Relaxed structures: K2FeC4O4

In K2FeC4O4, one Fe atom in 4 was replaced by Co, Rh or Re. All runs used one cell of 44 atoms, in which the atoms and the lattice relaxed.

K2FeC4O4 (Fddd), relaxed in r2SCAN:
{"group": "Fddd", "origin": 2, "cell": {"a": 5.539, "b": 11.509, "c": 22.947}, "sites": [["C", "32h", 0.0737, 0.3009, 0.8304], ["Fe", "8b", 0.125, 0.125, 0.625], ["K", "16g", 0.125, 0.125, 0.3018], ["O", "32h", 0.0332, 0.2551, 0.4503]]}

Co substituting for Fe in K2FeC4O4 (Fddd), 1 in 4, spin-polarized, relaxed in r2SCAN:
{"group": "C222", "cell": {"a": 5.532, "b": 11.352, "c": 23.313}, "sites": [["C", "8l", 0.0514, 0.3236, 0.2069], ["C", "8l", 0.0517, 0.1758, 0.2961], ["C", "8l", 0.1985, 0.0743, 0.4556], ["C", "8l", 0.2011, 0.421, 0.0448], ["Co", "2b", 0, 0.5, 0], ["Fe", "2d", 0, 0, 0.5], ["Fe", "4k", 0.25, 0.25, 0.2516], ["K", "4i", 0, 0, 0.1817], ["K", "4j", 0, 0.5, 0.3245], ["K", "4k", 0.25, 0.25, 0.5726], ["K", "4k", 0.25, 0.25, 0.926], ["O", "8l", 0.0908, 0.1305, 0.6731], ["O", "8l", 0.0909, 0.368, 0.8242], ["O", "8l", 0.1591, 0.3805, 0.4248], ["O", "8l", 0.1641, 0.109, 0.0815]]}

Co substituting for Fe in K2FeC4O4 (Fddd), 1 in 4, spin-polarized, relaxed in PBEsol:
{"group": "C222", "cell": {"a": 5.563, "b": 11.218, "c": 23.458}, "sites": [["C", "8l", 0.0514, 0.3233, 0.2067], ["C", "8l", 0.0515, 0.176, 0.2957], ["C", "8l", 0.1986, 0.074, 0.4557], ["C", "8l", 0.1994, 0.421, 0.0448], ["Co", "2b", 0, 0.5, 0], ["Fe", "2d", 0, 0, 0.5], ["Fe", "4k", 0.25, 0.25, 0.2513], ["K", "4i", 0, 0, 0.1819], ["K", "4j", 0, 0.5, 0.3234], ["K", "4k", 0.25, 0.25, 0.5718], ["K", "4k", 0.25, 0.25, 0.9276], ["O", "8l", 0.0916, 0.3669, 0.8247], ["O", "8l", 0.0921, 0.1317, 0.6733], ["O", "8l", 0.1579, 0.3818, 0.4247], ["O", "8l", 0.1622, 0.1071, 0.081]]}

Co substituting for Fe in K2FeC4O4 (Fddd), 1 in 4, spin-polarized, relaxed in r2SCAN+rVV10:
{"group": "C222", "cell": {"a": 5.515, "b": 11.182, "c": 22.954}, "sites": [["C", "8l", 0.0506, 0.3243, 0.2062], ["C", "8l", 0.0508, 0.1752, 0.2969], ["C", "8l", 0.1993, 0.0749, 0.4548], ["C", "8l", 0.2017, 0.4201, 0.0455], ["Co", "2b", 0, 0.5, 0], ["Fe", "2d", 0, 0, 0.5], ["Fe", "4k", 0.25, 0.25, 0.2517], ["K", "4i", 0, 0, 0.1827], ["K", "4j", 0, 0.5, 0.3234], ["K", "4k", 0.25, 0.25, 0.5717], ["K", "4k", 0.25, 0.25, 0.9268], ["O", "8l", 0.0924, 0.3692, 0.8254], ["O", "8l", 0.0925, 0.1296, 0.6718], ["O", "8l", 0.1575, 0.3795, 0.4235], ["O", "8l", 0.1624, 0.1101, 0.0827]]}

Rh substituting for Fe in K2FeC4O4 (Fddd), 1 in 4, spin-polarized, relaxed in r2SCAN:
{"group": "C222", "cell": {"a": 5.567, "b": 11.403, "c": 23.389}, "sites": [["C", "8l", 0.0518, 0.1757, 0.2979], ["C", "8l", 0.0519, 0.3234, 0.2096], ["C", "8l", 0.1983, 0.0743, 0.4561], ["C", "8l", 0.2096, 0.4131, 0.05], ["Fe", "2d", 0, 0, 0.5], ["Fe", "4k", 0.25, 0.25, 0.2541], ["K", "4i", 0, 0, 0.1863], ["K", "4j", 0, 0.5, 0.3263], ["K", "4k", 0.25, 0.25, 0.572], ["K", "4k", 0.25, 0.25, 0.9239], ["O", "8l", 0.0901, 0.3679, 0.8211], ["O", "8l", 0.0916, 0.1301, 0.672], ["O", "8l", 0.1523, 0.1103, 0.0866], ["O", "8l", 0.1585, 0.3802, 0.426], ["Rh", "2b", 0, 0.5, 0]]}

Rh substituting for Fe in K2FeC4O4 (Fddd), 1 in 4, spin-polarized, relaxed in PBEsol:
{"group": "C222", "cell": {"a": 5.601, "b": 11.28, "c": 23.503}, "sites": [["C", "8l", 0.0516, 0.1761, 0.2975], ["C", "8l", 0.0521, 0.3233, 0.2093], ["C", "8l", 0.1985, 0.0739, 0.4562], ["C", "8l", 0.2088, 0.4136, 0.0494], ["Fe", "2d", 0, 0, 0.5], ["Fe", "4k", 0.25, 0.25, 0.2536], ["K", "4i", 0, 0, 0.1858], ["K", "4j", 0, 0.5, 0.325], ["K", "4k", 0.25, 0.25, 0.5713], ["K", "4k", 0.25, 0.25, 0.9253], ["O", "8l", 0.0909, 0.3671, 0.8216], ["O", "8l", 0.0928, 0.1315, 0.6722], ["O", "8l", 0.1491, 0.1091, 0.0852], ["O", "8l", 0.1572, 0.3815, 0.4258], ["Rh", "2b", 0, 0.5, 0]]}

Rh substituting for Fe in K2FeC4O4 (Fddd), 1 in 4, spin-polarized, relaxed in r2SCAN+rVV10:
{"group": "C222", "cell": {"a": 5.543, "b": 11.235, "c": 23.039}, "sites": [["C", "8l", 0.0508, 0.324, 0.209], ["C", "8l", 0.0509, 0.1751, 0.2989], ["C", "8l", 0.1993, 0.075, 0.4554], ["C", "8l", 0.2105, 0.4122, 0.0509], ["Fe", "2d", 0, 0, 0.5], ["Fe", "4k", 0.25, 0.25, 0.2542], ["K", "4i", 0, 0, 0.1876], ["K", "4j", 0, 0.5, 0.3254], ["K", "4k", 0.25, 0.25, 0.571], ["K", "4k", 0.25, 0.25, 0.9245], ["O", "8l", 0.0922, 0.3689, 0.8222], ["O", "8l", 0.0933, 0.1291, 0.6706], ["O", "8l", 0.1516, 0.1113, 0.0882], ["O", "8l", 0.1566, 0.3791, 0.4248], ["Rh", "2b", 0, 0.5, 0]]}

Re substituting for Fe in K2FeC4O4 (Fddd), 1 in 4, spin-polarized, relaxed in r2SCAN:
{"group": "C222", "cell": {"a": 5.575, "b": 11.509, "c": 23.285}, "sites": [["C", "8l", 0.0514, 0.1759, 0.2983], ["C", "8l", 0.0521, 0.324, 0.2106], ["C", "8l", 0.1985, 0.0742, 0.4563], ["C", "8l", 0.2201, 0.4316, 0.053], ["Fe", "2d", 0, 0, 0.5], ["Fe", "4k", 0.25, 0.25, 0.2546], ["K", "4i", 0, 0, 0.1844], ["K", "4j", 0, 0.5, 0.3263], ["K", "4k", 0.25, 0.25, 0.5718], ["K", "4k", 0.25, 0.25, 0.92], ["O", "8l", 0.0907, 0.3696, 0.8195], ["O", "8l", 0.0924, 0.13, 0.6719], ["O", "8l", 0.1511, 0.1196, 0.0847], ["O", "8l", 0.1578, 0.3799, 0.4265], ["Re", "2b", 0, 0.5, 0]]}

Re substituting for Fe in K2FeC4O4 (Fddd), 1 in 4, spin-polarized, relaxed in PBEsol:
{"group": "C222", "cell": {"a": 5.6, "b": 11.382, "c": 23.458}, "sites": [["C", "8l", 0.0512, 0.1763, 0.298], ["C", "8l", 0.052, 0.3236, 0.2105], ["C", "8l", 0.1987, 0.0738, 0.4563], ["C", "8l", 0.2201, 0.4317, 0.0525], ["Fe", "2d", 0, 0, 0.5], ["Fe", "4k", 0.25, 0.25, 0.2544], ["K", "4i", 0, 0, 0.1846], ["K", "4j", 0, 0.5, 0.3254], ["K", "4k", 0.25, 0.25, 0.571], ["K", "4k", 0.25, 0.25, 0.9212], ["O", "8l", 0.0918, 0.3683, 0.8199], ["O", "8l", 0.0935, 0.1314, 0.6719], ["O", "8l", 0.1494, 0.119, 0.0842], ["O", "8l", 0.1567, 0.3814, 0.4263], ["Re", "2b", 0, 0.5, 0]]}

Re substituting for Fe in K2FeC4O4 (Fddd), 1 in 4, spin-polarized, relaxed in r2SCAN+rVV10:
{"group": "C222", "cell": {"a": 5.564, "b": 11.341, "c": 22.88}, "sites": [["C", "8l", 0.0506, 0.1751, 0.2992], ["C", "8l", 0.0512, 0.3246, 0.21], ["C", "8l", 0.1994, 0.0749, 0.4556], ["C", "8l", 0.2207, 0.4308, 0.0539], ["Fe", "2d", 0, 0, 0.5], ["Fe", "4k", 0.25, 0.25, 0.2548], ["K", "4i", 0, 0, 0.1858], ["K", "4j", 0, 0.5, 0.3255], ["K", "4k", 0.25, 0.25, 0.5707], ["K", "4k", 0.25, 0.25, 0.9211], ["O", "8l", 0.0927, 0.3706, 0.8205], ["O", "8l", 0.0943, 0.1287, 0.6707], ["O", "8l", 0.1501, 0.1211, 0.0862], ["O", "8l", 0.1558, 0.3787, 0.4255], ["Re", "2b", 0, 0.5, 0]]}
